Relaxed structures: AlGa3N4

Shear strain was applied to AlGa3N4 between [001] and [010]. The strain is the decrease of the right angle between them, in hundredths of a radian. Indices refer to the conventional cell of the ordered crystal (Cm). On the hexagonal axes of the simpler crystal in which Al and Ga aren't told apart, [001] is of the type <10-10> and [010] is of the type <11-20>. Only the atoms relaxed in the strained cells.

AlGa3N4 (Cm), +1.5% shear strain between [001] and [010], relaxed in LDA (VASP):
8
Lattice="-0.0236 -3.1404 0 5.4349 0.0408 0 -2.7063 1.5498 5.1048" pbc="T T T"
Ga 4.511 -1.539 0.012
N 0.897 -1.555 0.627
N 3.62 0.035 0.672
Ga 0.896 -1.56 2.557
Al 3.624 0.028 2.565
N -0.948 -1.586 3.155
N 1.842 0.006 3.181
Ga -0.891 1.561 5.098

AlGa3N4 (Cm), +3% shear strain between [001] and [010], relaxed in LDA (VASP):
8
Lattice="-0.0471 -3.1404 0 5.4349 0.0815 0 -2.6946 1.5294 5.1048" pbc="T T T"
Ga 4.5 -1.508 0.013
N 0.884 -1.54 0.627
N 3.619 0.07 0.672
Ga 0.884 -1.55 2.557
Al 3.624 0.057 2.565
N -0.96 -1.601 3.155
N 1.842 0.013 3.181
Ga -0.879 1.552 5.098

AlGa3N4 (Cm), +4.5% shear strain between [001] and [010], relaxed in LDA (VASP):
8
Lattice="-0.0707 -3.1404 0 5.4349 0.1223 0 -2.6828 1.509 5.1048" pbc="T T T"
Ga 4.488 -1.477 0.013
N 0.872 -1.524 0.627
N 3.619 0.105 0.672
Ga 0.872 -1.539 2.557
Al 3.624 0.086 2.565
N -0.971 -1.616 3.155
N 1.842 0.019 3.181
Ga -0.867 1.542 5.097
